Relaxed structures: TiGe2

Shear strain was applied to TiGe2 between [010] and [001]. The strain is the decrease of the right angle between them, in hundredths of a radian. Only the atoms relaxed in the strained cells.

TiGe2 (Fddd), +1.8% shear strain between [010] and [001], relaxed in PBEsol (GPAW):
{"group": "C2/c", "cell": {"a": 8.526, "b": 4.994, "c": 6.049, "beta": 133.76}, "sites": [["Ge", "8f", 0.1684, 0.376, 0.75], ["Ti", "4e", 0, 0.1231, 0.25]]}

TiGe2 (Fddd), +3.6% shear strain between [010] and [001], relaxed in PBEsol (GPAW):
{"group": "C2/c", "cell": {"a": 8.527, "b": 4.994, "c": 5.994, "beta": 133.23}, "sites": [["Ge", "8f", 0.1683, 0.3771, 0.7499], ["Ti", "4e", 0, 0.1213, 0.25]]}

TiGe2 (Fddd), +5.4% shear strain between [010] and [001], relaxed in PBEsol (GPAW):
{"group": "C2/c", "cell": {"a": 8.528, "b": 4.994, "c": 5.939, "beta": 132.71}, "sites": [["Ge", "8f", 0.1683, 0.3781, 0.7498], ["Ti", "4e", 0, 0.1194, 0.25]]}
